Hexagonal Ti2Cr2AlC3 from first principles

The starting structure is a calculated one, made by putting other elements into a structure from the Materials Project or the Crystallography Open Database and relaxing it with the learned potential PET-OMat.

Method
The geometry is from PBEsol (our DFT code, 420 eV cutoff) under symmetry constraints. Single-point runs followed with r2SCAN (VASP) and OFR2 (VASP). Values from the machine-learned potential SevenNet-l3i5 follow a separate relaxation.

Computing times, on virtual CPUs of a shared AMD EPYC server
Method | k-points | One run
PBEsol (our DFT code) | 13×13×2 | 49 s on 2 CPUs
r2SCAN (VASP) | 13×13×2 | not given
OFR2 (VASP) | 13×13×2 | not given
MS0 (VASP) | 13×13×2 | not given
HSE06 (our DFT code) | 12×12×2 | 2 min on 16 CPUs
SevenNet-l3i5 | n/a | under 1 s on 1 CPU
PBEsol+DMFT (w2dynamics) | 14×14×2 | not given
One run is the wall time to compute the 16-atom cell from scratch, at fixed geometry with those k-points, plus any analysis of its bands, orbitals and charges, which differs between methods. DMFT's k-points and times are for primitive cells, which can have fewer atoms, and one run covers its bands and all the iterations of its loop.

The formation energy's elemental references include diamond-cubic C. OFR2 is an orbital-free form of r2SCAN, made for metals, which takes the density's Laplacian in place of the kinetic energy density. The density of states is a broadened average over interpolated bands, and can be 20% or more from the value at the Fermi level itself. Bulk Ti2Cr2AlC3 was computed with parallel spins. At its relaxed geometry under PBEsol, the lower of two antiparallel starts ends within 15 meV per magnetic atom, so the true order is left open.

Structure
{"space_group": "P63/mmc (No. 194)", "abc_angstrom": [2.932, 2.932, 22.544], "angles": [90, 90, 120], "sites": [["C", "2a", 0, 0, 0], ["C", "4f", 0.6667, 0.3333, 0.1143], ["Al", "2c", 0.3333, 0.6667, 0.25], ["Ti", "4f", 0.3333, 0.6667, 0.0551], ["Cr", "4e", 0, 0, 0.1578]]}

Properties
Formation energy (eV/atom): PBEsol gives −0.574, SevenNet-l3i5 gives −0.560
Bulk modulus (GPa): PBEsol gives 178, SevenNet-l3i5 gives 189
Density of states within 0.4 eV of E_F (states/eV per atom): PBEsol gives 0.56, r2SCAN gives 0.41, OFR2 gives 0.49
Shear modulus (GPa): PBEsol gives 139, SevenNet-l3i5 gives 89

The hybrid HSE06 in our DFT code disagrees on the density of states within 0.4 eV of E_F, giving 0.18 states/eV per atom.

Stability
At 0 K, PBEsol finds no imaginary vibration at the zone centre.